Relaxed structures: GaSe

In GaSe, one Ga atom in 16 (site 1 of 2) was replaced by Na, Rh or Hf. All runs used one cell of 32 atoms, in which the atoms and the lattice relaxed.

Na substituting for Ga (site 1 of 2) in GaSe (P-6m2), 1 in 16, relaxed in r2SCAN+D3(BJ):
{"group": "P3m1", "cell": {"a": 7.602, "c": 15.574}, "sites": [["Ga", "1a", 0, 0, 0.8186], ["Ga", "1c", "2/3", "1/3", 0.4244], ["Ga", "1c", "2/3", "1/3", 0.5804], ["Ga", "3d", 0.0167, 0.5083, 0.9363], ["Ga", "3d", 0.1669, 0.3337, 0.424], ["Ga", "3d", 0.173, 0.346, 0.5803], ["Ga", "3d", 0.5068, 0.0137, 0.0938], ["Na", "1a", 0, 0, 0.0251], ["Se", "1a", 0, 0, 0.3534], ["Se", "1a", 0, 0, 0.6503], ["Se", "1b", "1/3", "2/3", 0.1544], ["Se", "1b", "1/3", "2/3", 0.8525], ["Se", "3d", 0.3167, 0.1583, 0.1486], ["Se", "3d", 0.3491, 0.1746, 0.8557], ["Se", "3d", 0.5002, 0.0005, 0.3527], ["Se", "3d", 0.5005, 0.001, 0.6557]]}

Na substituting for Ga (site 1 of 2) in GaSe (P-6m2), 1 in 16, relaxed in rVV10:
{"group": "P3m1", "cell": {"a": 7.789, "c": 15.644}, "sites": [["Ga", "1a", 0, 0, 0.82], ["Ga", "1c", "2/3", "1/3", 0.4224], ["Ga", "1c", "2/3", "1/3", 0.5811], ["Ga", "3d", 0.017, 0.5085, 0.9367], ["Ga", "3d", 0.1672, 0.3344, 0.4213], ["Ga", "3d", 0.1735, 0.347, 0.58], ["Ga", "3d", 0.5065, 0.013, 0.0969], ["Na", "1a", 0, 0, 0.0276], ["Se", "1a", 0, 0, 0.3499], ["Se", "1a", 0, 0, 0.6491], ["Se", "1b", "1/3", "2/3", 0.1594], ["Se", "1b", "1/3", "2/3", 0.851], ["Se", "3d", 0.3157, 0.1578, 0.1515], ["Se", "3d", 0.3524, 0.1762, 0.8539], ["Se", "3d", 0.5003, 0.0005, 0.6574], ["Se", "3d", 0.5006, 0.0012, 0.3488]]}

Na substituting for Ga (site 1 of 2) in GaSe (P-6m2), 1 in 16, relaxed in r2SCAN+D3(BJ)-ATM:
{"group": "P3m1", "cell": {"a": 7.611, "c": 15.632}, "sites": [["Ga", "1a", 0, 0, 0.8189], ["Ga", "1c", "2/3", "1/3", 0.4248], ["Ga", "1c", "2/3", "1/3", 0.5803], ["Ga", "3d", 0.0164, 0.5082, 0.9361], ["Ga", "3d", 0.1667, 0.3335, 0.4245], ["Ga", "3d", 0.1727, 0.3455, 0.5803], ["Ga", "3d", 0.5069, 0.0138, 0.0933], ["Na", "1a", 0, 0, 0.0253], ["Se", "1a", 0, 0, 0.354], ["Se", "1a", 0, 0, 0.6505], ["Se", "1b", "1/3", "2/3", 0.1535], ["Se", "1b", "1/3", "2/3", 0.8529], ["Se", "3d", 0.3171, 0.1586, 0.1479], ["Se", "3d", 0.349, 0.1745, 0.8557], ["Se", "3d", 0.5002, 0.0003, 0.3535], ["Se", "3d", 0.5005, 0.001, 0.6552]]}

Rh substituting for Ga (site 1 of 2) in GaSe (P-6m2), 1 in 16, spin-polarized, relaxed in r2SCAN+D3(BJ):
{"group": "P3m1", "cell": {"a": 7.535, "c": 15.817}, "sites": [["Ga", "1a", 0, 0, 0.9376], ["Ga", "1c", "2/3", "1/3", 0.4225], ["Ga", "1c", "2/3", "1/3", 0.5761], ["Ga", "3d", 0.0023, 0.5011, 0.9212], ["Ga", "3d", 0.0039, 0.502, 0.0736], ["Ga", "3d", 0.1672, 0.3345, 0.5766], ["Ga", "3d", 0.1674, 0.3347, 0.4229], ["Rh", "1a", 0, 0, 0.0904], ["Se", "1a", 0, 0, 0.3516], ["Se", "1a", 0, 0, 0.6481], ["Se", "1b", "1/3", "2/3", 0.1485], ["Se", "1b", "1/3", "2/3", 0.8472], ["Se", "3d", 0.3251, 0.1625, 0.8548], ["Se", "3d", 0.3392, 0.1696, 0.1444], ["Se", "3d", 0.5002, 0.0003, 0.3499], ["Se", "3d", 0.5005, 0.001, 0.6493]]}

Rh substituting for Ga (site 1 of 2) in GaSe (P-6m2), 1 in 16, spin-polarized, relaxed in rVV10:
{"group": "P3m1", "cell": {"a": 7.715, "c": 15.78}, "sites": [["Ga", "1a", 0, 0, 0.9369], ["Ga", "1c", "2/3", "1/3", 0.4208], ["Ga", "1c", "2/3", "1/3", 0.5779], ["Ga", "3d", 0.0008, 0.5004, 0.9191], ["Ga", "3d", 0.0026, 0.5013, 0.0752], ["Ga", "3d", 0.1675, 0.3349, 0.5785], ["Ga", "3d", 0.1676, 0.3352, 0.4214], ["Rh", "1a", 0, 0, 0.0926], ["Se", "1a", 0, 0, 0.349], ["Se", "1a", 0, 0, 0.6513], ["Se", "1b", "1/3", "2/3", 0.1511], ["Se", "1b", "1/3", "2/3", 0.844], ["Se", "3d", 0.3251, 0.1625, 0.8506], ["Se", "3d", 0.337, 0.1685, 0.148], ["Se", "3d", 0.5002, 0.0005, 0.3464], ["Se", "3d", 0.5007, 0.0014, 0.653]]}

Rh substituting for Ga (site 1 of 2) in GaSe (P-6m2), 1 in 16, spin-polarized, relaxed in r2SCAN+D3(BJ)-ATM:
{"group": "P3m1", "cell": {"a": 7.544, "c": 15.908}, "sites": [["Ga", "1a", 0, 0, 0.938], ["Ga", "1c", "2/3", "1/3", 0.4229], ["Ga", "1c", "2/3", "1/3", 0.5758], ["Ga", "3d", 0.0024, 0.5012, 0.9216], ["Ga", "3d", 0.0041, 0.502, 0.0733], ["Ga", "3d", 0.1672, 0.3344, 0.5762], ["Ga", "3d", 0.1673, 0.3346, 0.4232], ["Rh", "1a", 0, 0, 0.0899], ["Se", "1a", 0, 0, 0.3523], ["Se", "1a", 0, 0, 0.6473], ["Se", "1b", "1/3", "2/3", 0.1478], ["Se", "1b", "1/3", "2/3", 0.8479], ["Se", "3d", 0.3251, 0.1625, 0.8557], ["Se", "3d", 0.3391, 0.1696, 0.1435], ["Se", "3d", 0.5002, 0.0003, 0.3507], ["Se", "3d", 0.5005, 0.0009, 0.6484]]}

Hf substituting for Ga (site 1 of 2) in GaSe (P-6m2), 1 in 16, spin-polarized, relaxed in r2SCAN+D3(BJ):
{"group": "P3m1", "cell": {"a": 7.561, "c": 16.069}, "sites": [["Ga", "1a", 0, 0, 0.9296], ["Ga", "1c", "2/3", "1/3", 0.4244], ["Ga", "1c", "2/3", "1/3", 0.5758], ["Ga", "3d", 0.0013, 0.5006, 0.0704], ["Ga", "3d", 0.1668, 0.3335, 0.5759], ["Ga", "3d", 0.1671, 0.3342, 0.4247], ["Ga", "3d", 0.5031, 0.0063, 0.9184], ["Hf", "1a", 0, 0, 0.0982], ["Se", "1a", 0, 0, 0.3538], ["Se", "1a", 0, 0, 0.6466], ["Se", "1b", "1/3", "2/3", 0.1429], ["Se", "1b", "1/3", "2/3", 0.8524], ["Se", "3d", 0.0004, 0.5002, 0.3533], ["Se", "3d", 0.3304, 0.1652, 0.8487], ["Se", "3d", 0.3574, 0.1787, 0.1537], ["Se", "3d", 0.5, 0, 0.6468]]}

Hf substituting for Ga (site 1 of 2) in GaSe (P-6m2), 1 in 16, spin-polarized, relaxed in rVV10 (doubtful):
{"group": "P3m1", "cell": {"a": 7.775, "c": 15.922}, "sites": [["Ga", "1a", 0, 0, 0.9328], ["Ga", "1c", "2/3", "1/3", 0.4217], ["Ga", "1c", "2/3", "1/3", 0.5775], ["Ga", "3d", 0.0079, 0.5039, 0.0714], ["Ga", "3d", 0.1666, 0.3332, 0.578], ["Ga", "3d", 0.1672, 0.3345, 0.4221], ["Ga", "3d", 0.5019, 0.0039, 0.9144], ["Hf", "1a", 0, 0, 0.1073], ["Se", "1a", 0, 0, 0.3491], ["Se", "1a", 0, 0, 0.6506], ["Se", "1b", "1/3", "2/3", 0.1501], ["Se", "1b", "1/3", "2/3", 0.845], ["Se", "3d", 0.0006, 0.5003, 0.349], ["Se", "3d", 0.3257, 0.1629, 0.8465], ["Se", "3d", 0.3576, 0.1788, 0.1568], ["Se", "3d", 0.5002, 0.0005, 0.6504]]}

Hf substituting for Ga (site 1 of 2) in GaSe (P-6m2), 1 in 16, spin-polarized, relaxed in r2SCAN+D3(BJ)-ATM:
{"group": "P3m1", "cell": {"a": 7.569, "c": 16.163}, "sites": [["Ga", "1a", 0, 0, 0.9298], ["Ga", "1c", "2/3", "1/3", 0.4248], ["Ga", "1c", "2/3", "1/3", 0.5755], ["Ga", "3d", 0.0011, 0.5006, 0.0701], ["Ga", "3d", 0.1668, 0.3335, 0.5756], ["Ga", "3d", 0.1671, 0.3342, 0.4251], ["Ga", "3d", 0.5032, 0.0063, 0.9189], ["Hf", "1a", 0, 0, 0.0975], ["Se", "1a", 0, 0, 0.3546], ["Se", "1a", 0, 0, 0.6458], ["Se", "1b", "1/3", "2/3", 0.142], ["Se", "1b", "1/3", "2/3", 0.8533], ["Se", "3d", 0.0004, 0.5002, 0.3541], ["Se", "3d", 0.3306, 0.1653, 0.8495], ["Se", "3d", 0.3572, 0.1786, 0.1529], ["Se", "3d", 0.5, 0, 0.646]]}
